Crystal record: Ni2InSb (Pmma)

The starting structure is that of NiSi (Pnma), with Si replaced by equal parts of In and Sb in one ordered arrangement.

The geometry is from PBE (VASP, 450 eV cutoff) under symmetry constraints. Values from the machine-learned potential PET-OMat-S follow a separate relaxation.

Computing times, on virtual CPUs of a shared server
Method | k-points | One run
PBE (VASP) | 10×6×8 | 4.7 min on 2 CPUs
PET-OMat-S | n/a | under 1 s on 1 CPU
One run is the wall time to compute the 8-atom cell from scratch, at fixed geometry with those k-points, plus any analysis of its bands, orbitals and charges, which differs between methods.

The density of states is a broadened average over interpolated bands, and can be 20% or more from the value at the Fermi level itself. The properties listed below are for a state with no moment on Ni. The k-mesh alone can make changes of about 3% in the density of states, so its trend here is hardly resolved.

The crystal is orthorhombic (Pmma). Its primitive cell in extended XYZ format, in Å:
8
Lattice="0 -4.0005 0 6.8874 0 0 0 0 5.1135" pbc="T T T"
Ni 3.444 -2 2.557
Ni 0 0 2.557
Ni 3.444 -2 0
Ni 0 0 0
In 2.312 0 1.278
In 4.575 0 3.835
Sb 1.175 -2 3.835
Sb 5.713 -2 1.278

At 0 K, PBE finds no imaginary vibration at the zone centre.

Property | PBE | PET-OMat-S
Formation energy (eV/atom) | −0.198 | −0.187
Volume per atom (Å³) | 17.61 | 17.49
Bulk modulus (GPa) | n/a | 104
Density of states at E_F (states/eV per atom) | 0.47 | n/a
Highest phonon at Γ (cm⁻¹) | 246 | 254

It has no band gap in PBE, and the states at the Fermi level are mainly Ni d.